Relaxed structures: La2Ag2Al3

In La2Ag2Al3, one Al atom in 12 (5-fold site) was replaced by Si or Ni. All runs used one cell of 28 atoms, in which the atoms and the lattice relaxed.

La2Ag2Al3 (C2/m), relaxed in r2SCAN+rVV10:
{"group": "C2/m", "cell": {"a": 10.962, "b": 4.589, "c": 6.846, "beta": 114.61}, "sites": [["Ag", "4i", 0.1443, 0.5, 0.2609], ["Al", "2a", 0, 0, 0], ["Al", "4i", 0.0949, 0, 0.4257], ["La", "4i", 0.1559, 0.5, 0.7835]]}

La2Ag2Al3 (C2/m), relaxed in HSE12s:
{"group": "C2/m", "cell": {"a": 10.99, "b": 4.648, "c": 6.885, "beta": 113.13}, "sites": [["Ag", "4i", 0.1465, 0.5, 0.2646], ["Al", "2a", 0, 0, 0], ["Al", "4i", 0.0918, 0, 0.4207], ["La", "4i", 0.155, 0.5, 0.7764]]}

Si substituting for Al (5-fold site) in La2Ag2Al3 (C2/m), 1 in 12, relaxed in r2SCAN:
28
Lattice="-2.7854 4.5923 6.249 -2.7854 -4.5923 6.249 10.9952 0 0.0456" pbc="T T T"
Al 0.041 0 0.038
La 3.176 0 1.39
Ag 6.354 0 1.676
Si -0.339 0 2.594
Al 2.904 -2.32 3.637
Al 8.303 0 3.625
Al 2.904 2.32 3.637
Ag 1.866 0 4.552
Ag 7.364 -2.303 4.68
Ag 7.364 2.303 4.68
La -0.43 -2.235 4.823
La -0.43 2.235 4.823
La 5.009 0 4.932
Al -2.772 0 6.23
Al 2.693 -2.302 6.286
Al 2.693 2.302 6.286
La 0.381 0 7.642
La 5.892 -2.305 7.652
La 5.892 2.305 7.652
Ag -1.907 -2.318 7.908
Ag 3.579 0 7.928
Ag -1.907 2.318 7.908
Al 2.598 -2.292 8.941
Al -2.946 0 8.89
Al 2.598 2.292 8.941
Al 5.564 0 9.898
Ag -0.949 0 10.885
La 2.239 0 11.18

Si substituting for Al (5-fold site) in La2Ag2Al3 (C2/m), 1 in 12, relaxed in PBEsol:
28
Lattice="-2.7884 4.528 6.1925 -2.7884 -4.528 6.1925 10.8667 0 -0.0173" pbc="T T T"
Al 0.024 0 0.042
La 3.139 0 1.333
Ag 6.263 0 1.583
Si -0.316 0 2.608
Al 2.829 -2.294 3.54
Al 8.163 0 3.52
Al 2.829 2.294 3.54
Ag 1.798 0 4.465
Ag 7.258 -2.271 4.624
Ag 7.258 2.271 4.624
La -0.459 -2.204 4.796
La -0.459 2.204 4.796
La 4.914 0 4.855
Al 2.63 -2.258 6.188
Al -2.78 0 6.19
Al 2.63 2.258 6.188
La 5.782 -2.277 7.522
La 0.343 0 7.519
La 5.782 2.277 7.522
Ag -1.939 -2.291 7.813
Ag 3.489 0 7.778
Ag -1.939 2.291 7.813
Al 2.55 -2.258 8.849
Al -2.93 0 8.845
Al 2.55 2.258 8.849
Al 5.415 0 9.725
Ag -0.99 0 10.795
La 2.151 0 11.053

Si substituting for Al (5-fold site) in La2Ag2Al3 (C2/m), 1 in 12, relaxed in r2SCAN+rVV10:
28
Lattice="-2.7958 4.5722 6.2167 -2.7958 -4.5722 6.2167 10.9595 0 0.0111" pbc="T T T"
Al 0.037 0 0.039
La 3.165 0 1.358
Ag 6.324 0 1.636
Si -0.34 0 2.591
Al 2.882 -2.311 3.593
Al 8.259 0 3.568
Al 2.882 2.311 3.593
Ag 1.839 0 4.506
Ag 7.33 -2.293 4.635
Ag 7.33 2.293 4.635
La -0.447 -2.227 4.808
La -0.447 2.227 4.808
La 4.973 0 4.895
Al 2.665 -2.288 6.234
Al -2.783 0 6.201
Al 2.665 2.288 6.234
La 5.85 -2.295 7.573
La 0.361 0 7.576
La 5.85 2.295 7.573
Ag -1.929 -2.309 7.859
Ag 3.539 0 7.859
Ag -1.929 2.309 7.859
Al 2.57 -2.282 8.884
Al -2.959 0 8.852
Al 2.57 2.282 8.884
Al 5.51 0 9.806
Ag -0.975 0 10.821
La 2.197 0 11.113

Si substituting for Al (5-fold site) in La2Ag2Al3 (C2/m), 1 in 12, relaxed in HSE06:
28
Lattice="-2.763 4.6087 6.2734 -2.763 -4.6087 6.2734 11.0004 0 0.0875" pbc="T T T"
Al 0.044 0 0.042
La 3.18 0 1.426
Ag 6.371 0 1.717
Si -0.323 0 2.607
Al 2.931 -2.33 3.678
Al 8.331 0 3.69
Al 2.931 2.33 3.678
Ag 1.87 0 4.558
Ag 7.378 -2.312 4.736
Ag 7.378 2.312 4.736
La -0.407 -2.243 4.825
La -0.407 2.243 4.825
La 5.034 0 4.952
Al 2.713 -2.31 6.331
Al -2.744 0 6.253
Al 2.713 2.31 6.331
La 5.921 -2.322 7.747
La 0.403 0 7.71
La 5.921 2.322 7.747
Ag -1.875 -2.328 7.957
Ag 3.618 0 7.981
Ag -1.875 2.328 7.957
Al -2.929 0 8.918
Al 2.628 -2.299 8.989
Al 2.628 2.299 8.989
Al 5.603 0 9.984
Ag -0.915 0 10.937
La 2.285 0 11.223

Si substituting for Al (5-fold site) in La2Ag2Al3 (C2/m), 1 in 12, relaxed in HSE12s:
28
Lattice="-2.7417 4.6256 6.2874 -2.7417 -4.6256 6.2874 10.9956 0 0.1229" pbc="T T T"
Al 0.042 0 0.044
La 3.176 0 1.448
Ag 6.374 0 1.747
Si -0.322 0 2.606
Al 2.946 -2.339 3.708
Al 8.345 0 3.739
Al 2.946 2.339 3.708
Ag 1.888 0 4.587
La -0.388 -2.251 4.836
Ag 7.389 -2.32 4.771
La -0.388 2.251 4.836
Ag 7.389 2.32 4.771
La 5.054 0 4.976
Al -2.723 0 6.267
Al 2.734 -2.321 6.362
Al 2.734 2.321 6.362
La 0.423 0 7.745
La 5.939 -2.331 7.803
La 5.939 2.331 7.803
Ag -1.849 -2.336 7.981
Ag 3.642 0 8.025
Ag -1.849 2.336 7.981
Al -2.905 0 8.932
Al 2.648 -2.308 9.019
Al 2.648 2.308 9.019
Al 5.639 0 10.047
Ag -0.882 0 10.97
La 2.324 0 11.261

Ni substituting for Al (5-fold site) in La2Ag2Al3 (C2/m), 1 in 12, relaxed in r2SCAN:
28
Lattice="-2.8305 4.5912 6.2469 -2.8305 -4.5912 6.2469 10.9647 0 -0.0463" pbc="T T T"
Al 0.031 0 0.097
La 3.141 0 1.32
Ag 6.293 0 1.601
Ni -0.595 0 2.473
Al 2.837 -2.307 3.57
Al 8.225 0 3.573
Al 2.837 2.307 3.57
Ag 7.295 -2.316 4.626
Ag 1.888 0 4.588
Ag 7.295 2.316 4.626
La -0.462 -2.144 4.701
La -0.462 2.144 4.701
La 4.977 0 4.907
Al 2.648 -2.319 6.242
Al 2.648 2.319 6.242
Al -2.827 0 6.255
La 5.854 -2.323 7.636
La 0.356 0 7.59
La 5.854 2.323 7.636
Ag -1.947 -2.322 7.813
Ag -1.947 2.322 7.813
Ag 3.534 0 7.888
Al 2.512 -2.299 8.906
Al -2.959 0 8.897
Al 2.512 2.299 8.906
Al 5.512 0 9.879
Ag -1.047 0 10.866
La 2.118 0 11.143

Ni substituting for Al (5-fold site) in La2Ag2Al3 (C2/m), 1 in 12, relaxed in PBEsol:
28
Lattice="-2.8468 4.5293 6.1885 -2.8468 -4.5293 6.1885 10.8369 0 -0.1325" pbc="T T T"
Al 0 0 0.121
La 3.086 0 1.26
Ag 6.197 0 1.475
Ni -0.542 0 2.527
Al 8.067 0 3.434
Al 2.756 -2.29 3.46
Al 2.756 2.29 3.46
Ag 1.798 0 4.464
Ag 7.186 -2.28 4.571
Ag 7.186 2.28 4.571
La -0.498 -2.106 4.659
La -0.498 2.106 4.659
La 4.858 0 4.805
Al 2.573 -2.267 6.128
Al 2.573 2.267 6.128
Al -2.855 0 6.207
La 0.302 0 7.45
La 5.731 -2.293 7.493
La 5.731 2.293 7.493
Ag -1.996 -2.283 7.697
Ag 3.426 0 7.713
Ag -1.996 2.283 7.697
Al 2.451 -2.268 8.794
Al -2.963 0 8.847
Al 2.451 2.268 8.794
Al 5.33 0 9.687
Ag -1.105 0 10.784
La 2.011 0 10.988

Ni substituting for Al (5-fold site) in La2Ag2Al3 (C2/m), 1 in 12, relaxed in r2SCAN+rVV10:
28
Lattice="-2.8431 4.5733 6.21 -2.8431 -4.5733 6.21 10.9254 0 -0.086" pbc="T T T"
Al 0.022 0 0.107
La 3.126 0 1.282
Ag 6.262 0 1.553
Ni -0.574 0 2.49
Al 2.811 -2.304 3.516
Al 8.177 0 3.509
Al 2.811 2.304 3.516
Ag 1.841 0 4.5
Ag 7.256 -2.304 4.583
Ag 7.256 2.304 4.583
La -0.481 -2.138 4.684
La -0.481 2.138 4.684
La 4.926 0 4.858
Al 2.62 -2.303 6.179
Al -2.848 0 6.223
Al 2.62 2.303 6.179
La 0.334 0 7.508
La 5.805 -2.313 7.553
La 5.805 2.313 7.553
Ag -1.974 -2.311 7.756
Ag 3.491 0 7.808
Ag -1.974 2.311 7.756
Al 2.479 -2.291 8.836
Al 2.479 2.291 8.836
Al -2.973 0 8.856
Al 5.45 0 9.782
Ag -1.072 0 10.798
La 2.075 0 11.06

Ni substituting for Al (5-fold site) in La2Ag2Al3 (C2/m), 1 in 12, relaxed in HSE06:
28
Lattice="-2.8093 4.6101 6.2753 -2.8093 -4.6101 6.2753 10.9661 0 -0.0087" pbc="T T T"
Al 0.035 0 0.096
La 3.146 0 1.356
Ag 6.303 0 1.645
Ni -0.6 0 2.465
Al 2.86 -2.317 3.607
Al 8.25 0 3.644
Al 2.86 2.317 3.607
Ag 1.91 0 4.626
Ag 7.308 -2.33 4.681
La -0.435 -2.159 4.701
La -0.435 2.159 4.701
Ag 7.308 2.33 4.681
La 5 0 4.933
Al 2.66 -2.332 6.293
Al -2.807 0 6.281
Al 2.66 2.332 6.293
La 5.871 -2.338 7.729
La 0.384 0 7.658
La 5.871 2.338 7.729
Ag -1.909 -2.327 7.845
Ag -1.909 2.327 7.845
Ag 3.57 0 7.949
Al -2.947 0 8.922
Al 2.541 -2.305 8.969
Al 2.541 2.305 8.969
Al 5.551 0 9.971
Ag -1.024 0 10.919
La 2.146 0 11.204

Ni substituting for Al (5-fold site) in La2Ag2Al3 (C2/m), 1 in 12, relaxed in HSE12s:
28
Lattice="-2.7775 4.6285 6.2902 -2.7775 -4.6285 6.2902 10.9577 0 0.0431" pbc="T T T"
Al 0.042 0 0.099
La 3.157 0 1.385
Ag 6.32 0 1.697
Ni -0.582 0 2.458
Al 2.881 -2.323 3.65
Al 8.291 0 3.705
Al 2.881 2.323 3.65
Ag 7.317 -2.335 4.716
La -0.415 -2.182 4.731
Ag 1.919 0 4.652
La -0.415 2.182 4.731
Ag 7.317 2.335 4.716
La 5.017 0 4.97
Al 2.688 -2.341 6.334
Al -2.778 0 6.292
Al 2.688 2.341 6.334
La 0.409 0 7.705
La 5.902 -2.343 7.791
La 5.902 2.343 7.791
Ag -1.867 -2.343 7.889
Ag -1.867 2.343 7.889
Ag 3.605 0 8.011
Al -2.916 0 8.936
Al 2.573 -2.315 9.007
Al 2.573 2.315 9.007
Al 5.595 0 10.052
Ag -0.977 0 10.947
La 2.2 0 11.254
